Computed properties of Al2B4SbAs5 (Cm)

Al2B4SbAs5 was built from Al2B4PAs5 (Cm; itself made from BAs by substitution) by replacing P by Sb.

How was it computed?
The geometry is from r2SCAN (VASP, 520 eV cutoff) under symmetry constraints. Single-point runs followed with the hybrid HSE06 (VASP). Values from PBEsol (VASP) and the machine-learned potential SevenNet-l3i5 follow a separate relaxation.

Computing times, on virtual CPUs of a shared Intel Xeon server
Method | k-points | One run
r2SCAN (VASP) | 9×9×4 | not given
r2SCAN (GPAW) | 9×9×4 | 10 min on 8 CPUs
PBEsol (VASP) | 9×9×4 | not given
rSCAN (VASP) | 9×9×4 | not given
TASK (VASP) | 9×9×4 | not given
HSE06 (VASP) | 10×10×4 | not given
SevenNet-l3i5 | n/a | 1 s on 1 CPU
One run is the wall time to compute the 12-atom cell from scratch, at fixed geometry with those k-points, plus any analysis of its bands, orbitals and charges, which differs between methods. HSE06 (VASP) takes its exact exchange from every second k-point along each axis.

HSE06 tends to make a metal's bands too wide and its moments too large, so a GGA is often nearer to measurement. The density of states is a broadened average over interpolated bands, and can be 20% or more from the value at the Fermi level itself.

Where are the atoms?
The crystal is monoclinic (Cm). Its primitive cell in fractional coordinates:
a, b, c = 3.582, 6.951, 8.985 Å; α, β, γ = 105.45°, 90°, 104.93°
B 0.981 0.962 0.376
B 0.2717 0.5434 0.4267
B 0.6526 0.3052 0.667
B 0.931 0.862 0.7182
Al 0.3265 0.653 0.0173
Al 0.5934 0.1868 0.0494
Sb 0.1107 0.2214 0.2579
As 0.3906 0.7812 0.3117
As 0.7814 0.5627 0.5599
As 0.0567 0.1134 0.6106
As 0.4376 0.8753 0.8468
As 0.7168 0.4336 0.9084

What does the calculation predict?
Property | r2SCAN | HSE06 | PBEsol | SevenNet-l3i5
Formation energy (eV/atom) | 0.026 | n/a | 0.110 | 0.043
Volume per atom (Å³) | 17.32 | n/a | 17.09 | 17.26
Bulk modulus (GPa) | n/a | n/a | n/a | 77
Density of states within 0.4 eV of E_F (states/eV per atom) | 0.12 | 0.07 | 0.16 | n/a

It has no band gap in r2SCAN. It has none in HSE06 either.

What is known of its stability?
At 0 K, SevenNet-l3i5 finds no imaginary vibration in a supercell of 24 atoms. In r2SCAN it is unstable against its elements.